Orthorhombic Cd3BiAs from first principles

This crystal was derived from Cd3PAs (Cmme; itself made from Cd3As2 by substitution) by replacing P by Bi.

We optimised the atoms and lattice with plane-wave PBEsol in VASP, keeping the symmetry. For comparison we relaxed it with the machine-learned potential PET-MAD-S 1.6.

Computing times, on virtual CPUs of a shared server
Method | k-points | One run
PBEsol (VASP) | 5×5×5 | 3.1 min on 2 CPUs
PET-MAD-S 1.6 | n/a | under 1 s on 1 CPU
One run is the wall time to compute the 10-atom cell from scratch, at fixed geometry with those k-points, plus any analysis of its bands, orbitals and charges, which differs between methods.

An atom moved by 1.0 Å as the cell relaxed, so its bonds may not be those that it was built with. The cell's proportions changed by 39% as it relaxed. A machine-learned potential finds that this structure, once disturbed, distorts and gains at least 59 meV per atom. The density of states is a broadened average over interpolated bands, and can be 20% or more from the value at the Fermi level itself.

The crystal is orthorhombic (Cmme). Its primitive cell in POSCAR format:
Cd3BiAs
1.0
5.2896 -3.9666 0
5.2896 3.9666 0
0 0 6.5354
Bi As Cd
2 2 6
Direct
0 0 0
0.5 0.5 0
0.5 0 0.5
0 0.5 0.5
0.25 0.75 0.619
0.25 0.25 0.2223
0.75 0.25 0.381
0.75 0.75 0.7777
0.25 0.25 0.7777
0.75 0.75 0.2223

Formation energy (eV/atom): PBEsol gives 0.140, PET-MAD-S 1.6 gives 0.050
Volume per atom (Å³): PBEsol gives 27.42, PET-MAD-S 1.6 gives 28.75
Bulk modulus (GPa): PET-MAD-S 1.6 gives 38
Density of states at E_F (states/eV per atom): PBEsol gives 0.34

It has no band gap in PBEsol.

At 0 K, PET-MAD-S 1.6 finds it unstable, with imaginary vibration at the zone centre (down to 51i cm⁻¹). In PBEsol it is unstable against its elements.